Crystal record: Hf2NiAg (Fm-3m)

This crystal was modelled from Sc2NiAg (Fm-3m) by replacing Sc by Hf.

Our DFT code relaxed the cell in r2SCAN, with our DFT code's soft PAW datasets, plane waves to 500 eV, Gaussian smearing of 0.1 eV. That geometry also served for the hybrid HSE06 (our DFT code). A copy was also relaxed with PBEsol (our DFT code).

Computing times, on virtual CPUs of a shared AMD EPYC server
Method | k-points | One run
r2SCAN (our DFT code) | 11×11×11 | 36 s on 1 CPU
r2SCAN (GPAW) | 11×11×11 | not given
PBEsol (our DFT code) | 11×11×11 | 23 s on 1 CPU
SCAN (VASP) | 11×11×11 | not given
OFR2 (VASP) | 11×11×11 | not given
HSE06 (our DFT code) | 9×9×9 | 24 s on 8 CPUs
RPA@r2SCAN (VASP) | n/a | not given
PBEsol+DMFT (w2dynamics) | 16×16×16 | not given
One run is the wall time to compute the 4-atom cell from scratch, at fixed geometry with those k-points, plus any analysis of its bands, orbitals and charges, which differs between methods. The RPA's time for a cell covers about twenty starts of its program, on the primitive cell and several k-meshes, which count as one run. DMFT's k-points and times are for primitive cells, which can have fewer atoms, and one run covers its bands and all the iterations of its loop.

A machine-learned potential finds that this structure, once disturbed, distorts and gains at least 18 meV per atom. The properties listed below are for a state with no moment on Ni. The Fermi velocity is from interpolated bands, which at times puts it 10 to 20% too low. HSE06 tends to make a metal's bands too wide and its moments too large, so a GGA is often nearer to measurement. The density of states is a broadened average over interpolated bands, and can be 20% or more from the value at the Fermi level itself.

{"space_group": "Fm-3m (No. 225)", "abc_angstrom": [6.567, 6.567, 6.567], "angles": [90, 90, 90], "sites": [["Hf", "8c", 0.25, 0.25, 0.25], ["Ni", "4a", 0, 0, 0], ["Ag", "4b", 0, 0, 0.5]]}

At 0 K, PBEsol finds no imaginary vibration at the zone centre, though the machine-learned potential PET-OMat-S finds it unstable, with imaginary vibration in a supercell of 32 atoms (down to 54i cm⁻¹). The RPA's numerical error is about 5 meV per atom in a crystal with a clear gap and 15 in one without, or at times three times that, so it doesn't resolve smaller differences. Its formation energies count from magnetic elements whose own energies can be 0.1 to 0.2 eV per atom off. In RPA@r2SCAN (VASP), at the r2SCAN geometry, this crystal's formation energy from the elements is −0.042 eV/atom.

Property | r2SCAN | HSE06 | PBEsol
Formation energy (eV/atom) | −0.047 | n/a | −0.106
Volume per atom (Å³) | 17.70 | n/a | 17.32
Bulk modulus (GPa) | n/a | n/a | 148
Density of states at E_F (states/eV per atom) | 1.11 | 0.92 | 1.12
Highest phonon at Γ (cm⁻¹) | n/a | n/a | 146
Mean Fermi velocity (10⁵ m/s) | 3.5 | 4.0 | 3.5

It has no band gap in r2SCAN. It has none in HSE06 either. Dynamical mean-field theory (PBEsol+DMFT in w2dynamics; U = 8.5 eV and J = 0.93 eV on Ni d) describes the paramagnet at 600 K. Such results depend on U and J. The paramagnet is a Fermi liquid. It has a mass enhancement of 1.1 and no large unscreened d moment.